Relaxed structures: Pb5SSe3Te

Films of Pb5SSe3Te with (100) faces were cut to different thicknesses. Each has the bulk's composition, and bare surfaces. The in-plane lattice was held at the bulk's, and all atoms relaxed.

The (100) surface of Pb5SSe3Te (I4mm), 4.3 Å film, relaxed in HSE06:
20
Lattice="4.3882 0 0 0 31.4374 0 0 0 15.1707" pbc="T T F"
Te 2.194 6.391 5.808
Pb 2.194 9.552 5.927
Pb 2.194 2.861 6.223
Se 2.194 12.751 6.528
Pb 2.194 15.699 6.685
Se 2.194 31.409 6.7
Pb 2.194 27.976 6.917
Se 2.194 19.012 7.208
Pb 2.194 21.972 7.329
S 0 9.563 7.553
S 2.194 25.282 7.618
Pb 0 6.253 7.841
Se 0 3.293 7.963
Pb 0 12.258 8.254
Se 0 15.69 8.471
Pb 0 31.418 8.486
Se 0 28.47 8.642
Pb 0 18.579 8.948
Pb 0 25.271 9.244
Te 0 22.11 9.363

The (100) surface of Pb5SSe3Te (I4mm), 4.3 Å film, relaxed in PBEsol:
20
Lattice="4.3414 0 0 0 30.8103 0 0 0 15.1707" pbc="T T F"
Te 2.171 6.139 5.734
Pb 2.171 9.409 5.944
Pb 2.171 2.88 6.292
Se 2.171 12.416 6.401
Pb 2.171 15.5 6.68
Se 2.171 30.658 6.709
Pb 2.171 27.547 6.991
Se 2.171 18.559 7.1
Pb 2.171 21.685 7.396
S 0 9.259 7.574
S 2.171 24.664 7.597
Pb 0 6.28 7.774
Se 0 3.154 8.071
Pb 0 12.142 8.18
Pb 0 0.094 8.491
Se 0 15.252 8.462
Se 0 27.821 8.77
Pb 0 18.285 8.879
Pb 0 24.814 9.227
Te 0 21.544 9.437

The (100) surface of Pb5SSe3Te (I4mm), 4.3 Å film, relaxed in r2SCAN:
20
Lattice="4.3938 0 0 0 31.4621 0 0 0 15.1707" pbc="T T F"
Te 2.197 6.401 5.81
Pb 2.197 9.565 5.912
Pb 2.197 2.854 6.205
Se 2.197 12.762 6.545
Pb 2.197 15.713 6.667
Se 2.197 31.432 6.713
Pb 2.197 27.995 6.897
Se 2.197 19.024 7.222
Pb 2.197 21.991 7.321
S 0 9.572 7.547
S 2.197 25.303 7.623
Pb 0 6.26 7.85
Se 0 3.293 7.948
Pb 0 12.264 8.274
Se 0 15.701 8.457
Pb 0 31.444 8.503
Se 0 28.493 8.625
Pb 0 18.585 8.966
Pb 0 25.297 9.259
Te 0 22.132 9.361

The (100) surface of Pb5SSe3Te (I4mm), 6.5 Å film, relaxed in HSE06:
30
Lattice="4.3882 0 0 0 31.4374 0 0 0 17.3414" pbc="T T F"
Te 2.194 6.059 6.354
Pb 2.194 22.536 6.482
Pb 2.194 3.254 6.646
Se 2.194 12.298 6.588
Pb 2.194 15.939 6.621
Se 2.194 18.553 6.587
Pb 2.194 28.545 6.634
Se 2.194 31.164 6.586
Pb 2.194 9.684 6.744
S 2.194 25.015 6.721
Se 0 3.113 8.671
Pb 0 6.376 8.671
S 0 9.414 8.671
Pb 0 12.54 8.671
Se 0 15.618 8.671
Pb 0 18.716 8.671
Te 0 21.947 8.671
Pb 0 25.199 8.671
Se 0 28.268 8.671
Pb 0 31.432 8.671
Pb 2.194 9.684 10.597
S 2.194 25.015 10.621
Pb 2.194 3.254 10.695
Pb 2.194 15.939 10.721
Pb 2.194 28.545 10.707
Se 2.194 12.298 10.753
Se 2.194 18.553 10.755
Se 2.194 31.164 10.755
Pb 2.194 22.536 10.86
Te 2.194 6.059 10.988

The (100) surface of Pb5SSe3Te (I4mm), 6.5 Å film, relaxed in PBEsol:
30
Lattice="4.3414 0 0 0 30.8103 0 0 0 17.3414" pbc="T T F"
Te 2.171 5.96 6.376
Pb 2.171 22.05 6.493
Se 2.171 12.1 6.604
Pb 2.171 15.59 6.636
Se 2.171 18.23 6.609
Se 2.171 30.57 6.605
Pb 2.171 3.131 6.663
S 2.171 24.554 6.737
Pb 2.171 27.924 6.653
Pb 2.171 9.46 6.768
Pb 0 0.009 8.671
Se 0 3.06 8.671
Pb 0 6.255 8.671
S 0 9.225 8.671
Pb 0 12.299 8.671
Se 0 15.306 8.671
Pb 0 18.353 8.671
Te 0 21.505 8.671
Pb 0 24.702 8.671
Se 0 27.704 8.671
Pb 2.171 9.46 10.573
S 2.171 24.554 10.604
Pb 2.171 3.131 10.678
Se 2.171 12.1 10.737
Pb 2.171 15.59 10.705
Se 2.171 18.23 10.733
Pb 2.171 27.924 10.688
Se 2.171 30.57 10.737
Pb 2.171 22.05 10.849
Te 2.171 5.96 10.965

The (100) surface of Pb5SSe3Te (I4mm), 6.5 Å film, relaxed in r2SCAN:
30
Lattice="4.3938 0 0 0 31.4621 0 0 0 17.3414" pbc="T T F"
Te 2.197 6.062 6.352
Pb 2.197 22.541 6.471
Pb 2.197 3.243 6.641
Se 2.197 12.32 6.589
Pb 2.197 15.955 6.614
Se 2.197 18.581 6.587
Pb 2.197 28.55 6.629
Se 2.197 31.18 6.587
Pb 2.197 9.695 6.74
S 2.197 25.033 6.719
Pb 0 0.001 8.671
Se 0 3.107 8.671
Pb 0 6.398 8.671
S 0 9.424 8.671
Pb 0 12.57 8.671
Se 0 15.633 8.671
Pb 0 18.745 8.671
Te 0 21.962 8.671
Pb 0 25.224 8.671
Se 0 28.28 8.671
Pb 2.197 9.695 10.602
S 2.197 25.033 10.623
Pb 2.197 3.243 10.7
Pb 2.197 15.955 10.728
Pb 2.197 28.55 10.712
Se 2.197 12.32 10.752
Se 2.197 18.581 10.755
Se 2.197 31.18 10.754
Pb 2.197 22.541 10.87
Te 2.197 6.062 10.989

The (100) surface of Pb5SSe3Te (I4mm), 8.7 Å film, relaxed in HSE06:
40
Lattice="4.3882 0 0 0 31.4374 0 0 0 19.5121" pbc="T T F"
Te 2.194 6.132 5.668
Pb 2.194 9.681 6.129
Pb 2.194 3.073 6.201
Se 2.194 12.531 6.369
Pb 2.194 15.969 6.566
Se 2.194 31.167 6.603
Pb 2.194 28.301 6.771
Se 2.194 18.793 6.92
Pb 2.194 22.402 6.959
S 2.194 25.086 7.363
Pb 0 6.413 7.74
S 0 9.329 7.776
Se 0 3.091 8.026
Pb 0 12.561 8.203
Pb 0 0.049 8.416
Se 0 15.543 8.355
Se 0 28.267 8.6
Pb 0 18.771 8.755
Te 0 21.934 8.971
Pb 0 25.281 9.039
Te 2.194 6.216 10.541
Pb 2.194 9.562 10.473
Pb 2.194 3.053 10.757
Se 2.194 12.548 10.912
Pb 2.194 15.768 11.096
Se 2.194 31.261 11.157
Pb 2.194 28.279 11.309
Se 2.194 18.81 11.486
S 2.194 25.047 11.736
Pb 2.194 22.132 11.772
S 0 9.367 12.149
Se 0 3.075 12.592
Pb 0 6.683 12.553
Pb 0 12.582 12.741
Pb 0 0.25 12.946
Se 0 15.449 12.909
Se 0 28.25 13.143
Pb 0 18.792 13.311
Pb 0 25.4 13.383
Te 0 21.851 13.844

The (100) surface of Pb5SSe3Te (I4mm), 8.7 Å film, relaxed in PBEsol:
40
Lattice="4.3414 0 0 0 30.8103 0 0 0 19.5121" pbc="T T F"
Te 2.171 6.057 5.638
Pb 2.171 9.439 6.233
Pb 2.171 2.971 6.306
Se 2.171 12.348 6.383
Se 2.171 30.593 6.6
Pb 2.171 15.587 6.684
Se 2.171 18.489 6.941
Pb 2.171 27.678 6.881
Pb 2.171 21.857 7.095
S 2.171 24.612 7.381
Pb 0 6.236 7.734
S 0 9.173 7.909
Se 0 3.106 8.143
Pb 0 12.259 8.238
Pb 0 0.042 8.445
Se 0 15.248 8.502
Se 0 27.763 8.72
Pb 0 18.374 8.788
Te 0 21.517 9.143
Pb 0 24.756 9.088
Te 2.171 6.112 10.369
Pb 2.171 9.35 10.424
Pb 2.171 2.969 10.724
Se 2.171 12.358 10.792
Se 2.171 30.653 11.01
Pb 2.171 15.447 11.067
Pb 2.171 27.664 11.274
Se 2.171 18.511 11.369
S 2.171 24.578 11.603
Pb 2.171 21.641 11.778
S 0 9.207 12.131
Pb 0 6.452 12.417
Se 0 3.084 12.571
Pb 0 12.273 12.631
Pb 0 0.182 12.828
Se 0 15.188 12.912
Se 0 27.753 13.129
Pb 0 18.376 13.206
Pb 0 24.844 13.279
Te 0 21.462 13.874

The (100) surface of Pb5SSe3Te (I4mm), 8.7 Å film, relaxed in r2SCAN:
40
Lattice="4.3938 0 0 0 31.4621 0 0 0 19.5121" pbc="T T F"
Te 2.197 6.128 5.631
Pb 2.197 9.695 6.095
Pb 2.197 3.067 6.168
Se 2.197 12.539 6.373
Pb 2.197 15.987 6.554
Se 2.197 31.192 6.632
Pb 2.197 28.319 6.781
Se 2.197 18.809 6.96
Pb 2.197 22.427 6.99
S 2.197 25.112 7.417
Pb 0 6.413 7.711
S 0 9.331 7.75
Se 0 3.099 8.002
Pb 0 12.561 8.212
Se 0 15.539 8.344
Pb 0 0.066 8.446
Se 0 28.297 8.615
Pb 0 18.779 8.8
Te 0 21.947 9.007
Pb 0 25.315 9.103
Pb 2.197 9.584 10.409
Te 2.197 6.216 10.505
Pb 2.197 3.048 10.712
Se 2.197 12.566 10.897
Pb 2.197 15.797 11.066
Se 2.197 31.27 11.168
Pb 2.197 28.292 11.3
Se 2.197 18.83 11.51
Pb 2.197 22.144 11.801
S 2.197 25.062 11.762
S 0 9.381 12.095
Pb 0 6.696 12.522
Se 0 3.078 12.552
Pb 0 12.588 12.731
Se 0 15.461 12.88
Pb 0 0.256 12.958
Se 0 28.27 13.139
Pb 0 18.798 13.344
Pb 0 25.426 13.417
Te 0 21.859 13.881
